Relaxed structures from a DFT study of Re on In's site in ZnInGaO4 (R3m)

They can include metastable forms and reference structures, such as a clean host or a free molecule. Learned potentials proposed many of the starting structures, and made any amorphous part.

A periodic cell (Ga9In8O36ReZn9, charge +4), relaxed in r2SCAN:
63
Lattice="-4.966 -8.6013 0 4.966 -8.6013 0 -1.6553 -4.7785 8.5883" pbc="T T T"
Zn -3.28 -5.73 0.068
Zn -1.644 -2.896 0.068
Zn 0.015 -11.477 0.164
O 0.008 -15.253 0.459
O -1.682 -12.441 0.544
O -3.279 -9.576 0.493
O 3.282 -9.584 0.46
O 0.002 -9.525 0.543
O 1.66 -6.694 0.536
O 1.696 -12.449 0.6
O -1.652 -6.691 0.588
O 0.004 -3.826 0.588
O -0.006 -17.198 2.34
Ga -0.003 -15.314 2.399
O 0.002 -11.469 2.428
Ga -3.329 -9.546 2.418
Ga 3.33 -9.541 2.4
Ga -1.654 -12.423 2.5
Ga 1.652 -12.421 2.55
Ga -0.001 -9.558 2.499
Ga -1.662 -6.701 2.549
Ga 1.676 -6.701 2.513
Ga 0.007 -3.81 2.549
O -1.617 -14.362 2.604
O 1.616 -14.363 2.617
O -3.308 -11.428 2.639
O 3.316 -11.418 2.615
O -1.688 -8.622 2.636
O 1.697 -8.622 2.607
O 0.013 -5.741 2.624
O -1.607 -12.402 4.449
O 0.003 -9.611 4.449
O -1.377 -17.991 4.539
O -0.006 -15.616 4.539
O -3.246 -15.328 4.548
O 1.621 -12.403 4.476
O -3.585 -9.399 4.527
O -4.975 -12.362 4.551
O -1.712 -6.714 4.551
In -3.272 -11.483 5.446
In -1.622 -8.627 5.448
In -1.668 -14.285 5.471
In 1.665 -14.295 5.492
In 3.281 -11.495 5.494
In 1.605 -8.617 5.466
In -0.006 -11.465 5.558
In 0.003 -5.735 5.599
Re -0.014 -17.193 5.658
O -0.007 -13.47 6.524
O -1.734 -10.467 6.548
O 1.728 -10.46 6.525
O -3.287 -13.348 6.574
O -4.952 -10.205 6.617
O -3.567 -7.812 6.617
O -0.014 -7.681 6.573
O -1.676 -4.765 6.585
O -1.38 -16.403 6.652
Zn -3.301 -13.367 8.538
Zn -0.012 -13.379 8.522
Zn 1.648 -10.502 8.523
Zn -0.006 -7.661 8.537
Zn -1.647 -4.783 8.546
Zn -1.662 -10.509 8.569

A periodic cell (Ga9In8O36ReZn9, charge +2, atomic moments summing to 1.9 μB), relaxed in r2SCAN:
63
Lattice="-4.966 -8.6013 0 4.966 -8.6013 0 -1.6553 -4.7785 8.5883" pbc="T T T"
Zn 0.007 -11.474 0.031
Zn -0.003 -5.733 0.002
Zn -1.668 -2.889 0
O 0.017 -15.265 0.494
O -1.664 -12.438 0.547
O -3.281 -9.575 0.53
O 3.296 -9.585 0.494
O 0.008 -9.545 0.546
O 1.671 -12.434 0.583
O -1.672 -6.68 0.573
O 1.661 -6.696 0.555
O -0.017 -3.814 0.572
O 0.007 -17.205 2.387
Ga 0.001 -15.314 2.452
Ga -1.646 -12.429 2.513
Ga 1.649 -12.42 2.534
O 0.001 -11.468 2.481
Ga -3.312 -9.555 2.482
Ga 0.01 -9.562 2.513
Ga 3.332 -9.546 2.453
Ga -1.668 -6.692 2.544
Ga 1.661 -6.693 2.529
Ga -0.003 -3.809 2.543
O -1.626 -14.356 2.557
O 1.623 -14.35 2.599
O -3.305 -11.458 2.571
O 3.308 -11.432 2.596
O -1.66 -8.61 2.57
O 1.688 -8.616 2.559
O -0.005 -5.73 2.554
O -1.485 -18.015 4.51
O -0.04 -15.509 4.51
O -3.306 -15.294 4.505
O -4.977 -12.386 4.527
O -1.627 -12.429 4.471
O 1.639 -12.413 4.478
O 0.018 -9.579 4.47
O -3.433 -9.486 4.503
O -1.693 -6.699 4.527
In -1.677 -14.322 5.532
In 1.663 -14.311 5.513
In -3.278 -11.481 5.5
In 3.294 -11.484 5.515
In -1.626 -8.623 5.501
In 1.634 -8.59 5.53
Re 0 -17.202 5.559
In 0.002 -11.468 5.552
In -0.004 -5.731 5.572
O -1.537 -16.314 6.588
O -3.309 -13.357 6.606
O 0.012 -13.433 6.56
O -1.675 -10.5 6.596
O 1.708 -10.495 6.561
O -4.924 -10.299 6.57
O -3.475 -7.787 6.57
O -0.017 -7.656 6.605
O -1.666 -4.771 6.61
Zn 0 -13.381 8.545
Zn 1.654 -10.513 8.546
Zn -6.606 -13.389 8.581
Zn -3.302 -13.37 8.573
Zn -4.953 -10.492 8.587
Zn -0.005 -7.659 8.572

A periodic cell (Ga9In8O36ReZn9), relaxed in r2SCAN:
63
Lattice="-4.966 -8.6013 0 4.966 -8.6013 0 -1.6553 -4.7785 8.5883" pbc="T T T"
Zn 0.015 -11.478 0.004
Zn -4.96 -8.605 0.018
Zn -0.005 -5.732 0.02
O 0.02 -15.265 0.544
O 3.298 -9.587 0.546
O -1.658 -12.428 0.561
O 1.668 -12.433 0.596
O -3.287 -9.572 0.562
O 0.001 -9.554 0.561
O -1.681 -6.684 0.577
O 1.664 -6.697 0.573
O -0.017 -3.804 0.577
O 0.005 -17.204 2.41
Ga -0.001 -15.307 2.524
O -1.638 -14.344 2.543
Ga -1.649 -12.424 2.53
O 0.001 -11.468 2.494
Ga -3.314 -9.554 2.537
Ga 0.004 -9.561 2.531
Ga 3.324 -9.547 2.525
O 1.671 -8.611 2.545
Ga -1.667 -6.686 2.547
Ga 1.654 -6.688 2.54
O -0.009 -5.728 2.505
Ga -0.008 -3.813 2.547
O 1.631 -14.342 2.586
Ga 1.652 -12.421 2.553
O -3.308 -11.461 2.555
O 3.305 -11.443 2.585
O -1.66 -8.605 2.553
O -1.556 -18.063 4.522
O -0.033 -15.428 4.522
O -3.338 -15.275 4.483
O -4.977 -12.424 4.5
O -1.635 -12.426 4.483
O 1.649 -12.421 4.495
O 0.011 -9.573 4.483
O -3.383 -9.512 4.517
O -1.659 -6.678 4.499
In 1.646 -14.348 5.546
In -3.294 -11.463 5.538
In 3.316 -11.453 5.545
In -1.652 -8.616 5.54
Re 0.001 -17.203 5.585
In -1.665 -14.344 5.557
In 0.006 -11.471 5.587
In 1.658 -8.589 5.556
In -0.009 -5.727 5.588
O -1.593 -16.284 6.599
O -3.311 -13.367 6.621
O 0.013 -13.4 6.608
O -1.644 -10.518 6.636
O 1.679 -10.513 6.609
O -4.936 -10.405 6.573
O -3.385 -7.722 6.577
O -0.01 -7.649 6.62
O -1.67 -4.768 6.629
Zn 0.005 -19.089 8.557
Zn 1.637 -16.263 8.558
Zn -3.307 -13.373 8.585
Zn 0.004 -13.385 8.575
Zn 1.66 -10.516 8.576
Zn -0.004 -7.653 8.584

A periodic cell (Ga9In8O36ReZn9, atomic moments summing to 2.2 μB), relaxed in r2SCAN:
63
Lattice="-4.966 -8.6013 0 4.966 -8.6013 0 -1.6553 -4.7785 8.5883" pbc="T T T"
Zn 0.018 -11.48 0.001
Zn -4.961 -8.605 0.004
Zn -0.002 -5.735 0.006
O 0.016 -15.268 0.522
O -1.653 -12.428 0.544
O -3.29 -9.57 0.537
O 0.004 -9.559 0.543
O 3.298 -9.584 0.522
O 1.673 -12.436 0.571
O -1.672 -6.688 0.562
O 1.664 -6.697 0.554
O -0.009 -3.811 0.562
O 0 -17.202 2.41
Ga 0.003 -15.303 2.497
O -1.635 -14.342 2.533
Ga -1.647 -12.422 2.516
Ga 1.655 -12.423 2.533
O -3.306 -11.455 2.546
O 0.004 -11.47 2.487
Ga -3.318 -9.552 2.501
Ga 0.003 -9.565 2.516
Ga 3.323 -9.553 2.497
O -1.663 -8.611 2.545
O 1.672 -8.615 2.535
Ga -1.663 -6.691 2.536
Ga 1.661 -6.693 2.526
O -0.002 -5.732 2.508
Ga -0.002 -3.814 2.536
O 1.637 -14.342 2.574
O 3.308 -11.448 2.571
O -1.55 -18.09 4.503
O -0.007 -15.415 4.503
O -3.308 -15.293 4.488
O -4.963 -12.42 4.5
O -1.641 -12.418 4.471
O 1.642 -12.415 4.482
O 0.002 -9.571 4.471
O -3.415 -9.495 4.5
O -1.657 -6.694 4.5
Re 0 -17.202 5.546
In -1.662 -14.326 5.532
In 1.66 -14.325 5.531
In -3.297 -11.475 5.531
In 3.305 -11.476 5.533
In -1.642 -8.608 5.533
In 1.645 -8.6 5.531
In -0.002 -11.466 5.565
In 0 -5.733 5.57
O -1.552 -16.306 6.58
O -3.304 -13.373 6.611
O -0.001 -13.403 6.586
O -1.672 -10.502 6.611
O 1.675 -10.498 6.587
O -4.959 -10.395 6.568
O -3.409 -7.708 6.568
O -0.001 -7.653 6.611
O -1.659 -4.775 6.62
Zn -3.306 -13.378 8.576
Zn 0.002 -13.385 8.558
Zn -4.958 -10.5 8.559
Zn 1.658 -10.515 8.56
Zn -3.318 -7.66 8.56
Zn 0 -7.653 8.575

A periodic cell (Ga9In8O36ReZn9, charge +1, atomic moments summing to 2.9 μB), relaxed in r2SCAN:
63
Lattice="-4.966 -8.6013 0 4.966 -8.6013 0 -1.6553 -4.7785 8.5883" pbc="T T T"
Zn 0.016 -11.478 0.007
Zn -4.961 -8.604 0.005
Zn -0.002 -5.734 0.003
O 0.014 -15.267 0.525
O -1.657 -12.429 0.547
O -3.291 -9.569 0.538
O 0.003 -9.555 0.547
O 3.297 -9.582 0.525
O 1.672 -12.435 0.573
O -1.671 -6.688 0.565
O 1.664 -6.697 0.555
O -0.009 -3.812 0.564
O 0.001 -17.202 2.416
Ga 0.004 -15.303 2.497
O -1.635 -14.343 2.54
Ga -1.647 -12.422 2.516
Ga 1.656 -12.423 2.532
O 0.004 -11.47 2.488
Ga -3.318 -9.552 2.499
Ga 0.003 -9.564 2.516
Ga 3.323 -9.553 2.497
O 1.672 -8.614 2.542
Ga -1.662 -6.691 2.536
Ga 1.662 -6.693 2.526
O 0.001 -5.734 2.515
Ga -0.001 -3.815 2.535
O 1.64 -14.343 2.575
O -3.305 -11.455 2.552
O 3.31 -11.45 2.572
O -1.663 -8.611 2.551
O -1.549 -18.091 4.505
O -0.005 -15.416 4.505
O -3.304 -15.294 4.491
O -4.963 -12.42 4.501
O -1.641 -12.418 4.471
O 1.643 -12.416 4.481
O 0.001 -9.573 4.472
O -3.416 -9.495 4.503
O -1.656 -6.694 4.501
Re -0.002 -17.201 5.548
In -1.66 -14.326 5.526
In 1.659 -14.325 5.526
In -3.298 -11.475 5.524
In 3.303 -11.476 5.527
In -1.643 -8.607 5.526
In 1.646 -8.601 5.525
In -0.001 -11.468 5.558
In 0.001 -5.734 5.565
O -1.556 -16.302 6.579
O -3.304 -13.372 6.607
O -0.003 -13.402 6.583
O -1.674 -10.5 6.605
O 1.672 -10.497 6.584
O -4.96 -10.4 6.566
O -3.406 -7.706 6.566
O -0.001 -7.654 6.606
O -1.659 -4.775 6.617
Zn -3.306 -13.377 8.573
Zn 0.002 -13.385 8.557
Zn -4.959 -10.5 8.56
Zn 1.659 -10.513 8.558
Zn -3.319 -7.66 8.562
Zn 0 -7.652 8.572

A periodic cell (Ga9In8O36ReZn9, charge +3, atomic moments summing to 1 μB), relaxed in r2SCAN:
63
Lattice="-4.966 -8.6013 0 4.966 -8.6013 0 -1.6553 -4.7785 8.5883" pbc="T T T"
Zn -3.285 -5.716 0.023
Zn -1.652 -2.885 0.014
Zn 0.016 -11.472 0.087
O 0.017 -15.253 0.476
O -1.672 -12.434 0.542
O -3.277 -9.57 0.507
O 3.291 -9.582 0.486
O 0.004 -9.53 0.541
O 1.665 -6.692 0.544
O 1.691 -12.438 0.579
O -1.659 -6.682 0.576
O -0.002 -3.808 0.578
O 0.001 -17.195 2.366
Ga 0.006 -15.309 2.427
O 0.006 -11.466 2.438
Ga -3.321 -9.543 2.443
Ga 3.333 -9.542 2.44
Ga -1.644 -12.42 2.505
Ga 1.653 -12.419 2.533
Ga 0.004 -9.559 2.505
Ga -1.661 -6.69 2.544
Ga 1.673 -6.693 2.52
Ga 0.005 -3.803 2.543
O -1.615 -14.354 2.581
O 1.624 -14.353 2.604
O -3.301 -11.434 2.614
O 3.312 -11.427 2.613
O -1.675 -8.612 2.609
O 1.69 -8.615 2.583
O 0.009 -5.729 2.575
O -1.447 -18.023 4.521
O -0.002 -15.557 4.527
O -3.266 -15.307 4.524
O -4.966 -12.371 4.538
O -1.608 -12.411 4.459
O 1.622 -12.409 4.473
O 0.01 -9.599 4.459
O -3.51 -9.429 4.514
O -1.689 -6.699 4.534
In -1.671 -14.296 5.496
In 1.677 -14.295 5.505
In -3.267 -11.488 5.465
In 3.281 -11.495 5.489
In -1.613 -8.615 5.471
In 1.618 -8.604 5.489
Re -0.003 -17.196 5.593
In -0.001 -11.463 5.56
In 0.007 -5.729 5.579
O -0.001 -13.454 6.544
O 1.716 -10.476 6.545
O -1.445 -16.366 6.602
O -3.294 -13.351 6.588
O -1.715 -10.476 6.57
O -4.951 -10.242 6.574
O -3.512 -7.772 6.578
O -0.005 -7.662 6.585
O -1.662 -4.763 6.598
Zn -0.003 -13.379 8.537
Zn 1.655 -10.503 8.534
Zn -0.001 -7.653 8.547
Zn -3.299 -13.363 8.551
Zn -1.656 -10.501 8.582
Zn -1.644 -4.78 8.567

A periodic cell (Ga25In24O100ReZn25, charge +2, atomic moments summing to 1.9 μB), relaxed in r2SCAN:
175
Lattice="-8.2766 -4.7785 8.5883 0 9.557 8.5883 -8.2766 4.7785 -8.5883" pbc="T T T"
O -8.265 4.773 -6.171
Ga -9.905 3.837 -6.138
Ga -6.626 3.827 -6.111
Ga -8.273 6.662 -6.139
O -6.75 3.899 -4.079
O -9.751 3.963 -4.071
O -8.306 6.465 -4.072
In -13.245 1.908 -3.068
In -9.941 1.893 -3.065
In -6.592 1.899 -3.071
In -3.292 1.902 -3.065
In -4.939 4.762 -3.071
In -6.609 7.665 -3.065
In -8.274 10.518 -3.068
In -11.603 4.79 -3.042
Re -8.272 4.778 -3.013
In -9.949 7.655 -3.042
O -11.525 2.884 -2.02
O -4.983 2.878 -2.008
O -8.24 3.09 -2.009
O -6.794 5.594 -2.009
O -9.802 5.66 -2.006
O -8.259 8.54 -2.02
Zn -11.591 2.863 -0.023
Zn -8.277 2.884 0.031
Zn -4.956 2.863 -0.019
Zn -9.927 5.733 0.021
Zn -6.634 5.729 0.032
Zn -8.274 8.608 -0.023
O -9.93 1.925 0.535
O -6.624 1.925 0.534
O -11.58 4.77 0.539
O -4.977 4.777 0.534
O -9.92 7.646 0.539
O -6.63 7.64 0.535
O -13.249 1.91 0.558
O -3.299 1.906 0.562
O -8.279 4.782 0.567
O -8.278 10.521 0.558
Ga -11.584 -0.959 2.51
Ga -8.27 -0.955 2.516
Ga -4.954 -0.956 2.518
O -9.931 0.004 2.491
O -6.606 0.005 2.498
Ga -13.257 1.902 2.527
Ga -9.935 1.91 2.524
Ga -6.615 1.912 2.524
Ga -3.295 1.903 2.53
O -11.607 2.853 2.519
O -8.276 2.865 2.502
O -4.948 2.858 2.507
Ga -14.901 4.774 2.515
Ga -11.589 4.774 2.525
Ga -8.278 4.781 2.541
Ga -4.962 4.775 2.524
Ga -1.648 4.77 2.518
O -13.242 5.725 2.498
O -9.936 5.738 2.501
O -6.617 5.737 2.502
O -3.306 5.721 2.498
Ga -13.239 7.645 2.518
Ga -3.307 7.641 2.516
Ga -9.927 7.652 2.525
Ga -6.621 7.651 2.524
O -11.578 8.608 2.497
O -8.273 8.628 2.519
O -4.968 8.601 2.492
Ga -11.583 10.52 2.515
Ga -8.274 10.533 2.526
Ga -4.96 10.514 2.51
O -13.261 -0.01 2.551
O -3.268 -0.015 2.554
O -14.929 2.841 2.565
O -1.619 2.84 2.554
O -9.923 11.51 2.565
O -6.62 11.492 2.551
O -11.582 -0.962 4.461
O -4.946 -0.952 4.47
O -8.27 -0.95 4.463
O -13.29 1.891 4.511
O -9.939 1.911 4.476
O -6.614 1.914 4.475
O -3.292 1.902 4.499
O -14.9 4.771 4.465
O -11.589 4.77 4.477
O -8.277 4.78 4.48
O -4.964 4.773 4.476
O -1.647 4.761 4.47
O -13.233 7.641 4.466
O -3.311 7.639 4.463
O -9.924 7.653 4.477
O -6.623 7.654 4.476
O -11.581 10.521 4.465
O -4.957 10.513 4.461
O -8.282 10.567 4.511
In -8.27 -2.869 5.519
In -9.921 0.001 5.54
In -6.622 0.005 5.539
In -13.234 5.735 5.543
In -3.314 5.734 5.539
In -14.894 8.6 5.518
In -11.583 8.596 5.543
In -4.96 8.594 5.54
In -1.649 8.599 5.519
In -11.581 2.868 5.561
In -8.276 2.866 5.554
In -4.974 2.873 5.562
In -9.931 5.735 5.556
In -6.619 5.736 5.554
In -8.273 8.597 5.56
O -9.932 -1.913 6.585
O -6.604 -1.911 6.583
O -11.607 0.946 6.603
O -8.274 0.95 6.609
O -4.952 0.954 6.615
O -13.256 3.804 6.609
O -9.932 3.822 6.611
O -6.622 3.825 6.612
O -3.301 3.814 6.615
O -14.9 6.679 6.585
O -11.59 6.693 6.608
O -8.275 6.693 6.61
O -4.959 6.693 6.609
O -1.646 6.677 6.583
O -13.233 9.566 6.585
O -9.921 9.58 6.608
O -6.622 9.581 6.603
O -3.308 9.559 6.585
Zn -9.933 -1.914 8.545
Zn -6.616 -1.912 8.542
Zn -14.898 6.686 8.547
Zn -1.651 6.687 8.542
Zn -13.238 9.56 8.547
Zn -3.308 9.561 8.545
Zn -8.277 0.949 8.578
Zn -11.581 0.952 8.58
Zn -4.973 0.956 8.588
Zn -13.236 3.824 8.584
Zn -9.927 3.822 8.58
Zn -6.621 3.824 8.581
Zn -3.313 3.831 8.588
Zn -11.588 6.692 8.577
Zn -8.273 6.688 8.58
Zn -4.959 6.695 8.578
Zn -9.929 9.554 8.584
Zn -6.614 9.556 8.579
O -8.272 -2.865 9.094
O -9.934 -0.023 9.143
O -6.62 -0.023 9.145
O -11.587 2.86 9.135
O -8.273 2.858 9.136
O -4.96 2.865 9.14
O -13.256 5.739 9.138
O -9.933 5.736 9.134
O -6.611 5.738 9.136
O -3.289 5.747 9.145
O -14.884 8.594 9.11
O -11.597 8.613 9.138
O -8.269 8.607 9.135
O -4.946 8.616 9.143
O -1.654 8.598 9.094
O -8.276 0.948 11.091
Ga -8.274 2.866 11.1
O -9.931 3.819 11.084
O -6.616 3.821 11.086
Ga -9.927 5.733 11.099
Ga -6.618 5.734 11.1
O -11.586 6.691 11.082
O -8.272 6.693 11.084
O -4.958 6.695 11.091
O -8.273 2.862 13.046
O -9.927 5.733 13.045
O -6.614 5.735 13.046
O -8.269 4.775 15.163
Zn -8.264 4.772 17.115

A periodic cell (Ga25In24O100ReZn25, charge +1, atomic moments summing to 2.9 μB), relaxed in r2SCAN:
175
Lattice="-8.2766 -4.7785 8.5883 0 9.557 8.5883 -8.2766 4.7785 -8.5883" pbc="T T T"
Ga -9.915 3.831 -6.094
Ga -6.634 3.83 -6.092
O -8.275 4.778 -6.144
Ga -8.275 6.672 -6.094
O -9.819 3.886 -4.085
O -6.732 3.887 -4.085
O -8.275 6.561 -4.085
In -13.244 1.909 -3.052
In -9.939 1.906 -3.053
In -6.613 1.907 -3.053
In -3.308 1.91 -3.051
In -11.592 4.774 -3.052
In -4.957 4.774 -3.053
In -9.931 7.652 -3.052
In -6.62 7.655 -3.054
In -8.276 10.515 -3.052
Re -8.277 4.779 -3.048
O -11.567 2.877 -1.997
O -4.985 2.878 -1.997
O -8.276 2.998 -2.021
O -9.815 5.667 -2.019
O -6.735 5.669 -2.021
O -8.275 8.579 -1.997
Zn -11.59 2.865 -0.017
Zn -8.276 2.879 -0.013
Zn -4.962 2.865 -0.017
Zn -9.921 5.728 -0.006
Zn -6.631 5.728 -0.013
Zn -8.276 8.606 -0.018
O -9.926 1.919 0.539
O -6.627 1.918 0.54
O -11.578 4.779 0.539
O -4.974 4.78 0.54
O -9.928 7.638 0.539
O -6.625 7.638 0.539
O -13.246 1.909 0.555
O -3.306 1.909 0.556
O -8.274 4.777 0.557
O -8.276 10.518 0.555
Ga -11.589 -0.958 2.519
Ga -8.275 -0.955 2.521
Ga -4.962 -0.958 2.52
O -13.261 -0.009 2.535
O -9.935 0.002 2.5
O -6.615 0.001 2.501
O -3.289 -0.01 2.535
Ga -13.249 1.906 2.524
Ga -9.932 1.912 2.523
Ga -6.619 1.911 2.523
Ga -3.302 1.907 2.525
O -14.914 2.854 2.535
O -11.595 2.861 2.507
O -8.275 2.865 2.507
O -4.956 2.862 2.505
O -1.635 2.853 2.535
Ga -14.9 4.776 2.519
Ga -11.587 4.777 2.522
Ga -8.275 4.778 2.53
Ga -4.965 4.777 2.523
Ga -1.651 4.776 2.52
O -13.241 5.728 2.5
O -9.931 5.734 2.498
O -6.618 5.735 2.506
O -3.309 5.728 2.501
Ga -13.24 7.644 2.52
Ga -9.93 7.647 2.522
Ga -6.622 7.646 2.523
Ga -3.311 7.645 2.521
O -11.581 8.603 2.5
O -8.275 8.611 2.507
O -4.969 8.603 2.5
Ga -11.586 10.516 2.519
Ga -8.275 10.521 2.524
Ga -4.965 10.516 2.519
O -9.928 11.49 2.535
O -6.622 11.489 2.535
O -11.595 -0.956 4.47
O -8.276 -0.952 4.471
O -4.955 -0.956 4.47
O -13.26 1.901 4.487
O -9.936 1.911 4.476
O -6.615 1.911 4.477
O -3.291 1.9 4.488
O -14.902 4.771 4.47
O -11.589 4.775 4.475
O -8.276 4.779 4.476
O -4.962 4.774 4.476
O -1.649 4.77 4.47
O -13.239 7.644 4.47
O -9.93 7.649 4.475
O -6.623 7.65 4.476
O -3.313 7.643 4.471
O -11.582 10.52 4.47
O -8.276 10.533 4.487
O -4.97 10.521 4.47
In -8.275 -2.865 5.536
In -9.932 0.001 5.544
In -6.619 0.001 5.544
In -8.276 2.867 5.549
In -13.242 5.733 5.544
In -9.931 5.734 5.549
In -6.62 5.734 5.549
In -3.31 5.732 5.544
In -14.895 8.6 5.536
In -11.586 8.601 5.544
In -4.967 8.601 5.544
In -1.656 8.6 5.536
In -11.583 2.869 5.551
In -4.967 2.868 5.552
In -8.276 8.597 5.551
O -9.937 -1.911 6.597
O -6.613 -1.911 6.596
O -11.604 0.953 6.609
O -8.275 0.952 6.606
O -4.946 0.952 6.609
O -13.254 3.809 6.608
O -9.933 3.822 6.608
O -6.619 3.822 6.608
O -3.297 3.808 6.609
O -14.9 6.684 6.596
O -11.59 6.692 6.606
O -8.276 6.692 6.608
O -4.962 6.691 6.606
O -1.651 6.683 6.596
O -13.239 9.562 6.596
O -9.926 9.574 6.608
O -6.627 9.574 6.608
O -3.313 9.562 6.597
Zn -9.932 -1.912 8.563
Zn -6.62 -1.912 8.562
Zn -11.583 0.956 8.58
Zn -8.276 0.953 8.576
Zn -4.969 0.957 8.58
Zn -13.24 3.826 8.58
Zn -9.929 3.824 8.578
Zn -6.623 3.824 8.577
Zn -3.312 3.826 8.58
Zn -14.898 6.69 8.563
Zn -11.589 6.691 8.576
Zn -8.276 6.688 8.578
Zn -4.963 6.691 8.576
Zn -1.654 6.69 8.562
Zn -13.243 9.558 8.563
Zn -9.933 9.554 8.58
Zn -6.619 9.554 8.58
Zn -3.31 9.558 8.563
O -8.276 -2.861 9.122
O -9.932 -0.01 9.143
O -6.62 -0.01 9.142
O -11.588 2.867 9.139
O -8.276 2.864 9.139
O -4.965 2.867 9.139
O -13.251 5.739 9.142
O -9.935 5.736 9.139
O -6.618 5.736 9.139
O -3.301 5.738 9.142
O -14.892 8.599 9.123
O -11.595 8.607 9.142
O -8.276 8.602 9.14
O -4.958 8.607 9.143
O -1.659 8.598 9.122
O -8.275 0.953 11.091
Ga -8.275 2.867 11.107
O -9.932 3.821 11.091
O -6.618 3.821 11.091
Ga -9.93 5.734 11.107
Ga -6.621 5.733 11.107
O -11.588 6.69 11.09
O -8.275 6.691 11.091
O -4.963 6.69 11.091
O -8.276 2.866 13.056
O -9.932 5.735 13.057
O -6.62 5.734 13.056
O -8.276 4.778 15.182
Zn -8.276 4.778 17.146

A periodic cell (Ga25In24O100ReZn25, charge +3, atomic moments summing to 1 μB), relaxed in r2SCAN:
175
Lattice="-8.2766 -4.7785 8.5883 0 9.557 8.5883 -8.2766 4.7785 -8.5883" pbc="T T T"
Ga -9.905 3.834 -6.154
Ga -6.639 3.836 -6.153
O -8.272 4.78 -6.174
Ga -8.272 6.663 -6.178
O -9.723 3.95 -4.042
O -6.823 3.951 -4.045
O -8.271 6.405 -4.035
In -13.257 1.901 -3.084
In -9.968 1.877 -3.083
In -6.578 1.877 -3.083
In -3.287 1.9 -3.085
In -11.622 4.77 -3.068
In -4.924 4.77 -3.067
In -9.949 7.682 -3.064
In -6.594 7.681 -3.062
In -8.272 10.527 -3.086
Re -8.271 4.776 -2.975
O -11.527 2.891 -2.026
O -5.016 2.89 -2.027
O -8.271 3.148 -1.988
O -9.72 5.61 -1.983
O -6.821 5.609 -1.982
O -8.272 8.522 -2.033
Zn -11.599 2.858 -0.018
Zn -4.942 2.855 -0.018
Zn -13.248 5.727 0.006
Zn -11.585 8.61 0.01
Zn -8.272 8.616 -0.019
Zn -8.273 2.872 0.092
Zn -9.923 5.732 0.074
Zn -6.622 5.733 0.077
O -9.936 1.925 0.534
O -6.607 1.926 0.534
O -11.575 4.762 0.536
O -4.969 4.761 0.537
O -9.908 7.648 0.537
O -6.634 7.649 0.538
O -13.261 1.9 0.562
O -3.282 1.898 0.563
O -8.274 4.779 0.572
O -8.271 10.534 0.56
Ga -11.59 -0.958 2.515
Ga -8.273 -0.952 2.515
Ga -4.956 -0.958 2.514
O -9.938 0.006 2.49
O -6.606 0.006 2.491
Ga -13.262 1.897 2.524
Ga -9.939 1.908 2.534
Ga -6.606 1.909 2.534
Ga -3.281 1.895 2.524
O -11.614 2.847 2.525
O -4.929 2.846 2.523
O -8.272 2.858 2.483
Ga -14.899 4.77 2.517
Ga -11.589 4.769 2.533
Ga -4.956 4.768 2.533
Ga -1.646 4.771 2.516
O -13.238 5.717 2.494
O -9.934 5.738 2.484
O -6.611 5.738 2.486
O -3.306 5.718 2.494
Ga -13.235 7.64 2.517
Ga -3.309 7.641 2.517
Ga -9.923 7.656 2.534
Ga -6.621 7.656 2.534
O -11.572 8.604 2.489
O -8.271 8.642 2.533
O -4.971 8.604 2.489
Ga -11.584 10.517 2.512
Ga -8.271 10.542 2.521
Ga -4.961 10.517 2.512
O -13.284 -0.019 2.6
O -3.259 -0.021 2.599
O -14.939 2.83 2.608
O -1.604 2.831 2.607
Ga -8.273 4.779 2.555
O -9.921 11.516 2.607
O -6.622 11.517 2.607
O -11.585 -0.958 4.465
O -4.96 -0.959 4.465
O -8.272 -0.946 4.46
O -13.287 1.886 4.524
O -9.935 1.915 4.482
O -6.61 1.916 4.482
O -3.257 1.886 4.525
O -14.895 4.773 4.468
O -11.583 4.769 4.483
O -8.273 4.777 4.481
O -4.963 4.767 4.482
O -1.65 4.773 4.467
O -13.23 7.638 4.462
O -3.315 7.637 4.462
O -9.92 7.652 4.483
O -6.625 7.652 4.483
O -11.593 10.508 4.461
O -4.953 10.507 4.461
O -8.272 10.584 4.532
In -8.272 -2.869 5.505
In -9.919 0.004 5.542
In -6.626 0.004 5.541
In -13.228 5.737 5.544
In -3.317 5.737 5.544
In -14.894 8.598 5.506
In -11.585 8.588 5.545
In -4.96 8.587 5.545
In -1.651 8.598 5.506
In -11.572 2.871 5.576
In -8.272 2.865 5.567
In -4.973 2.871 5.576
In -9.927 5.734 5.567
In -6.618 5.733 5.565
In -8.273 8.592 5.576
O -9.938 -1.917 6.571
O -6.606 -1.917 6.572
O -11.604 0.943 6.615
O -8.272 0.944 6.616
O -4.94 0.943 6.615
O -13.254 3.81 6.619
O -9.926 3.822 6.619
O -6.618 3.822 6.618
O -3.289 3.809 6.619
O -14.904 6.678 6.573
O -11.59 6.693 6.616
O -8.272 6.691 6.617
O -4.954 6.692 6.616
O -1.64 6.677 6.574
O -13.238 9.567 6.575
O -9.927 9.585 6.612
O -6.619 9.585 6.612
O -3.306 9.567 6.575
Zn -9.932 -1.913 8.518
Zn -6.613 -1.914 8.519
Zn -14.896 6.688 8.522
Zn -1.648 6.687 8.522
Zn -13.24 9.56 8.524
Zn -3.305 9.558 8.524
Zn -11.572 0.95 8.594
Zn -8.272 0.938 8.586
Zn -13.231 3.833 8.599
Zn -9.923 3.821 8.589
Zn -6.617 3.82 8.588
Zn -11.592 6.697 8.585
Zn -8.271 6.686 8.588
Zn -4.951 6.696 8.586
Zn -9.936 9.548 8.592
Zn -6.609 9.55 8.592
O -8.273 -2.862 9.077
O -8.27 2.848 9.133
O -11.588 2.858 9.138
O -4.953 2.857 9.138
O -9.938 5.739 9.131
O -6.604 5.738 9.131
O -13.272 5.752 9.149
O -3.272 5.751 9.149
O -14.888 8.596 9.091
O -11.615 8.622 9.148
O -8.271 8.611 9.135
O -4.93 8.622 9.148
O -1.657 8.594 9.091
O -9.929 -0.042 9.152
O -6.615 -0.042 9.152
O -8.272 0.944 11.09
Ga -8.272 2.865 11.092
O -9.931 3.818 11.077
O -6.611 3.817 11.078
Ga -9.926 5.732 11.09
Ga -6.618 5.732 11.091
O -11.588 6.693 11.084
O -8.271 6.695 11.075
O -4.956 6.693 11.084
O -8.273 2.866 13.035
O -9.925 5.73 13.034
O -6.62 5.731 13.034
O -8.272 4.776 15.149
Zn -8.273 4.772 17.093
